Orthorhombic InGaAlSb3 from first principles

InGaAlSb3 was derived from InGaAlAs3 (C2221; itself made from AlAs by substitution) by replacing As by Sb.

How was it computed?
We optimised the atoms and lattice with plane-wave r2SCAN in our DFT code, keeping the symmetry. We then ran G0W0@r2SCAN (VASP) on the result.

Computing times, on virtual CPUs of a shared AMD EPYC server
Method | k-points | One run
r2SCAN (our DFT code) | 5×5×4 | 2.1 min on 2 CPUs
r2SCAN+D4 (our DFT code) | 5×5×4 | 62 s on 1 CPU
mTASK (VASP) | 5×5×4 | not given
HSE06 (our DFT code) | 3×3×2 | 49 s on 2 CPUs
DD-PBE0+SOC (our DFT code) | 3×3×2 | 2.2 min on 6 CPUs
G0W0@r2SCAN (VASP) | 2×2×2 | not given
One run is the wall time to compute the 12-atom cell from scratch, at fixed geometry with those k-points, plus any analysis of its bands, orbitals and charges, which differs between methods. One run of DD-PBE0+SOC (our DFT code) leaves out the run for its permittivity.

The G0W0@r2SCAN gap is rough, as its basis and k-mesh aren't fully converged. Spin-orbit coupling is left out of the properties listed below, though the crystal holds Sb. For the thermal conductivity, force constants were fitted to randomly displaced supercells, with k-meshes of their own, for the phonons' Boltzmann equation with three-phonon, four-phonon and isotope scattering. The crystal is perfect, ordered and at its 0 K volume, and conduction and scattering by electrons are left out. With r2SCAN or PBEsol, half of about 90 measured crystals came within a fifth and nine in ten within a factor of 2, not counting the softest and most anharmonic, for which no value is given. A random alloy can conduct several times less than an ordered one, and tens of times less if its masses differ widely. A learned potential lacks long-range dipole forces, and is typically 10 to 25% from DFT.

What does the calculation predict?
Band gap (eV): r2SCAN gives 0.73, G0W0@r2SCAN gives 1.12
Formation energy (eV/atom): r2SCAN gives −0.242
Volume per atom (Å³): r2SCAN gives 31.02
Mean lattice thermal conductivity at 300 K (W/(m K)): r2SCAN gives 14.8

In r2SCAN the gap is direct; the valence edge is mainly Sb p; the conduction edge is mainly Sb s, Ga s and In s. Local-orbital LDA in the program CP2K disagrees on the band gap, giving 0.17 eV. OptB88-vdW in the program VASP disagrees on the band gap, giving 0.17 eV.

What is known of its stability?
At 0 K, r2SCAN finds no imaginary vibration at the zone centre.

Where are the atoms?
The crystal is orthorhombic (C2221). Its primitive cell in POSCAR format:
InGaAlSb3
1.0
3.1502 -9.3963 0
3.1502 9.3963 0
0 0 6.2871
Al Ga Sb In
2 2 6 2
Direct
0.7483 0.2517 0.75
0.2517 0.7483 0.25
0.4165 0.5835 0.75
0.5835 0.4165 0.25
0.5699 0.9098 0.9845
0.2681 0.2681 0
0.4301 0.0902 0.4845
0.9098 0.5699 0.0155
0.0902 0.4301 0.5155
0.7319 0.7319 0.5
0.086 0.914 0.75
0.914 0.086 0.25